Relaxed structures: RuIr3

In RuIr3, one Ru atom in 8 was replaced by Co or Pd. All runs used one cell of 32 atoms, in which the atoms and the lattice relaxed.

RuIr3 (I4/mmm), relaxed in r2SCAN:
{"group": "I4/mmm", "cell": {"a": 3.826, "c": 7.657}, "sites": [["Ir", "2b", 0, 0, 0.5], ["Ir", "4d", 0, 0.5, 0.25], ["Ru", "2a", 0, 0, 0]]}

RuIr3 (I4/mmm), relaxed in PBEsol:
{"group": "I4/mmm", "cell": {"a": 3.812, "c": 7.627}, "sites": [["Ir", "2b", 0, 0, 0.5], ["Ir", "4d", 0, 0.5, 0.25], ["Ru", "2a", 0, 0, 0]]}

RuIr3 (I4/mmm), relaxed in r2SCAN+rVV10:
{"group": "I4/mmm", "cell": {"a": 3.816, "c": 7.636}, "sites": [["Ir", "2b", 0, 0, 0.5], ["Ir", "4d", 0, 0.5, 0.25], ["Ru", "2a", 0, 0, 0]]}

RuIr3 (I4/mmm), relaxed in HSE06:
{"group": "I4/mmm", "cell": {"a": 3.804, "c": 7.614}, "sites": [["Ir", "2b", 0, 0, 0.5], ["Ir", "4d", 0, 0.5, 0.25], ["Ru", "2a", 0, 0, 0]]}

RuIr3 (I4/mmm), relaxed in HISS:
{"group": "I4/mmm", "cell": {"a": 3.789, "c": 7.583}, "sites": [["Ir", "2b", 0, 0, 0.5], ["Ir", "4d", 0, 0.5, 0.25], ["Ru", "2a", 0, 0, 0]]}

Co substituting for Ru in RuIr3 (I4/mmm), 1 in 8, spin-polarized, relaxed in r2SCAN:
{"group": "P4/mmm", "cell": {"a": 7.642, "c": 7.646}, "sites": [["Co", "1a", 0, 0, 0], ["Ir", "1b", 0, 0, 0.5], ["Ir", "1d", 0.5, 0.5, 0.5], ["Ir", "2e", 0, 0.5, 0.5], ["Ir", "4j", 0.2496, 0.2496, 0], ["Ir", "8s", 0, 0.25, 0.25], ["Ir", "8t", 0.25, 0.5, 0.25], ["Ru", "1c", 0.5, 0.5, 0], ["Ru", "2f", 0, 0.5, 0], ["Ru", "4k", 0.2501, 0.2501, 0.5]]}

Co substituting for Ru in RuIr3 (I4/mmm), 1 in 8, spin-polarized, relaxed in PBEsol:
{"group": "P4/mmm", "cell": {"a": 7.61, "c": 7.612}, "sites": [["Co", "1a", 0, 0, 0], ["Ir", "1b", 0, 0, 0.5], ["Ir", "1d", 0.5, 0.5, 0.5], ["Ir", "2e", 0, 0.5, 0.5], ["Ir", "4j", 0.2493, 0.2493, 0], ["Ir", "8s", 0, 0.2494, 0.2495], ["Ir", "8t", 0.25, 0.5, 0.25], ["Ru", "1c", 0.5, 0.5, 0], ["Ru", "2f", 0, 0.5, 0], ["Ru", "4k", 0.2501, 0.2501, 0.5]]}

Co substituting for Ru in RuIr3 (I4/mmm), 1 in 8, spin-polarized, relaxed in r2SCAN+rVV10:
{"group": "P4/mmm", "cell": {"a": 7.621, "c": 7.624}, "sites": [["Co", "1a", 0, 0, 0], ["Ir", "1b", 0, 0, 0.5], ["Ir", "1d", 0.5, 0.5, 0.5], ["Ir", "2e", 0, 0.5, 0.5], ["Ir", "4j", 0.2495, 0.2495, 0], ["Ir", "8s", 0, 0.2499, 0.25], ["Ir", "8t", 0.25, 0.5, 0.25], ["Ru", "1c", 0.5, 0.5, 0], ["Ru", "2f", 0, 0.5, 0], ["Ru", "4k", 0.2501, 0.2501, 0.5]]}

Co substituting for Ru in RuIr3 (I4/mmm), 1 in 8, spin-polarized, relaxed in HSE06:
{"group": "P4/mmm", "cell": {"a": 7.607, "c": 7.611}, "sites": [["Co", "1a", 0, 0, 0], ["Ir", "1b", 0, 0, 0.5], ["Ir", "1d", 0.5, 0.5, 0.5], ["Ir", "2e", 0, 0.5, 0.5], ["Ir", "4j", 0.251, 0.251, 0], ["Ir", "8s", 0, 0.2516, 0.2516], ["Ir", "8t", 0.2497, 0.5, 0.25], ["Ru", "1c", 0.5, 0.5, 0], ["Ru", "2f", 0, 0.5, 0], ["Ru", "4k", 0.25, 0.25, 0.5]]}

Co substituting for Ru in RuIr3 (I4/mmm), 1 in 8, spin-polarized, relaxed in HISS:
{"group": "P4/mmm", "cell": {"a": 7.58, "c": 7.584}, "sites": [["Co", "1a", 0, 0, 0], ["Ir", "1b", 0, 0, 0.5], ["Ir", "1d", 0.5, 0.5, 0.5], ["Ir", "2e", 0, 0.5, 0.5], ["Ir", "4j", 0.2512, 0.2512, 0], ["Ir", "8s", 0, 0.2521, 0.2521], ["Ir", "8t", 0.2497, 0.5, 0.2499], ["Ru", "1c", 0.5, 0.5, 0], ["Ru", "2f", 0, 0.5, 0], ["Ru", "4k", 0.2498, 0.2498, 0.5]]}

Pd substituting for Ru in RuIr3 (I4/mmm), 1 in 8, relaxed in r2SCAN:
{"group": "P4/mmm", "cell": {"a": 7.661, "c": 7.661}, "sites": [["Ir", "1b", 0, 0, 0.5], ["Ir", "1d", 0.5, 0.5, 0.5], ["Ir", "2e", 0, 0.5, 0.5], ["Ir", "4j", 0.2527, 0.2527, 0], ["Ir", "8s", 0, 0.2525, 0.2528], ["Ir", "8t", 0.2501, 0.5, 0.2502], ["Pd", "1a", 0, 0, 0], ["Ru", "1c", 0.5, 0.5, 0], ["Ru", "2f", 0, 0.5, 0], ["Ru", "4k", 0.2501, 0.2501, 0.5]]}

Pd substituting for Ru in RuIr3 (I4/mmm), 1 in 8, relaxed in PBEsol:
{"group": "P4/mmm", "cell": {"a": 7.631, "c": 7.631}, "sites": [["Ir", "1b", 0, 0, 0.5], ["Ir", "1d", 0.5, 0.5, 0.5], ["Ir", "2e", 0, 0.5, 0.5], ["Ir", "4j", 0.2525, 0.2525, 0], ["Ir", "8s", 0, 0.2524, 0.2526], ["Ir", "8t", 0.2502, 0.5, 0.2502], ["Pd", "1a", 0, 0, 0], ["Ru", "1c", 0.5, 0.5, 0], ["Ru", "2f", 0, 0.5, 0], ["Ru", "4k", 0.2501, 0.2501, 0.5]]}

Pd substituting for Ru in RuIr3 (I4/mmm), 1 in 8, relaxed in r2SCAN+rVV10:
{"group": "P4/mmm", "cell": {"a": 7.639, "c": 7.639}, "sites": [["Ir", "1b", 0, 0, 0.5], ["Ir", "1d", 0.5, 0.5, 0.5], ["Ir", "2e", 0, 0.5, 0.5], ["Ir", "4j", 0.2526, 0.2526, 0], ["Ir", "8s", 0, 0.2524, 0.2527], ["Ir", "8t", 0.2501, 0.5, 0.2502], ["Pd", "1a", 0, 0, 0], ["Ru", "1c", 0.5, 0.5, 0], ["Ru", "2f", 0, 0.5, 0], ["Ru", "4k", 0.2501, 0.2501, 0.5]]}

Pd substituting for Ru in RuIr3 (I4/mmm), 1 in 8, relaxed in HSE06:
{"group": "P4/mmm", "cell": {"a": 7.618, "c": 7.618}, "sites": [["Ir", "1b", 0, 0, 0.5], ["Ir", "1d", 0.5, 0.5, 0.5], ["Ir", "2e", 0, 0.5, 0.5], ["Ir", "4j", 0.2529, 0.2529, 0], ["Ir", "8s", 0, 0.2527, 0.2529], ["Ir", "8t", 0.25, 0.5, 0.2501], ["Pd", "1a", 0, 0, 0], ["Ru", "1c", 0.5, 0.5, 0], ["Ru", "2f", 0, 0.5, 0], ["Ru", "4k", 0.25, 0.25, 0.5]]}

Pd substituting for Ru in RuIr3 (I4/mmm), 1 in 8, relaxed in HISS:
{"group": "P4/mmm", "cell": {"a": 7.589, "c": 7.587}, "sites": [["Ir", "1b", 0, 0, 0.5], ["Ir", "1d", 0.5, 0.5, 0.5], ["Ir", "2e", 0, 0.5, 0.5], ["Ir", "4j", 0.2531, 0.2531, 0], ["Ir", "8s", 0, 0.2527, 0.2528], ["Ir", "8t", 0.2499, 0.5, 0.2501], ["Pd", "1a", 0, 0, 0], ["Ru", "1c", 0.5, 0.5, 0], ["Ru", "2f", 0, 0.5, 0], ["Ru", "4k", 0.2499, 0.2499, 0.5]]}
